Relaxed structures: HfNCl

Biaxial strain was applied to HfNCl in the (0001) plane. Positive strain is tensile. Indices refer to the conventional cell of the ordered crystal (R-3m). The atoms and the rest of the lattice relaxed, so that the only stress is the imposed one.

HfNCl (R-3m), relaxed in PBE+D3(BJ) (VASP):
{"group": "R-3m", "cell": {"a": 3.564, "c": 27.558}, "sites": [["Cl", "6c", 0, 0, 0.3875], ["Hf", "6c", 0, 0, 0.1195], ["N", "6c", 0, 0, 0.1977]]}

HfNCl (R-3m), relaxed in optB88-vdW (CP2K):
{"group": "R-3m", "cell": {"a": 3.57, "c": 27.592}, "sites": [["Cl", "6c", 0, 0, 0.3871], ["Hf", "6c", 0, 0, 0.1194], ["N", "6c", 0, 0, 0.1977]]}

HfNCl (R-3m), +0.5% biaxial strain in the (0001) plane, relaxed in PBE+D3(BJ) (VASP):
{"group": "R-3m", "cell": {"a": 3.582, "c": 27.457}, "sites": [["Cl", "6c", 0, 0, 0.3876], ["Hf", "6c", 0, 0, 0.1196], ["N", "6c", 0, 0, 0.1978]]}

HfNCl (R-3m), +0.5% biaxial strain in the (0001) plane, relaxed in optB88-vdW (CP2K):
{"group": "R-3m", "cell": {"a": 3.588, "c": 27.52}, "sites": [["Cl", "6c", 0, 0, 0.3873], ["Hf", "6c", 0, 0, 0.1195], ["N", "6c", 0, 0, 0.1977]]}

HfNCl (R-3m), +1% biaxial strain in the (0001) plane, relaxed in PBE+D3(BJ) (VASP):
{"group": "R-3m", "cell": {"a": 3.6, "c": 27.355}, "sites": [["Cl", "6c", 0, 0, 0.3877], ["Hf", "6c", 0, 0, 0.1197], ["N", "6c", 0, 0, 0.1979]]}

HfNCl (R-3m), +1% biaxial strain in the (0001) plane, relaxed in optB88-vdW (CP2K):
{"group": "R-3m", "cell": {"a": 3.605, "c": 27.402}, "sites": [["Cl", "6c", 0, 0, 0.3873], ["Hf", "6c", 0, 0, 0.1196], ["N", "6c", 0, 0, 0.1978]]}

HfNCl (R-3m), +1.5% biaxial strain in the (0001) plane, relaxed in PBE+D3(BJ) (VASP):
{"group": "R-3m", "cell": {"a": 3.618, "c": 27.253}, "sites": [["Cl", "6c", 0, 0, 0.3878], ["Hf", "6c", 0, 0, 0.1197], ["N", "6c", 0, 0, 0.198]]}

HfNCl (R-3m), +1.5% biaxial strain in the (0001) plane, relaxed in optB88-vdW (CP2K):
{"group": "R-3m", "cell": {"a": 3.623, "c": 27.289}, "sites": [["Cl", "6c", 0, 0, 0.3873], ["Hf", "6c", 0, 0, 0.1197], ["N", "6c", 0, 0, 0.1979]]}

HfNCl (R-3m), +1.5% biaxial strain in the (0001) plane, other dimensions held, relaxed in PBE+D3(BJ) (VASP):
{"group": "R-3m", "cell": {"a": 3.618, "c": 27.558}, "sites": [["Cl", "6c", 0, 0, 0.3888], ["Hf", "6c", 0, 0, 0.1202], ["N", "6c", 0, 0, 0.1976]]}

HfNCl (R-3m), +1.5% biaxial strain in the (0001) plane, other dimensions held, relaxed in optB88-vdW (CP2K):
{"group": "R-3m", "cell": {"a": 3.623, "c": 27.59}, "sites": [["Cl", "6c", 0, 0, 0.3884], ["Hf", "6c", 0, 0, 0.1201], ["N", "6c", 0, 0, 0.1975]]}
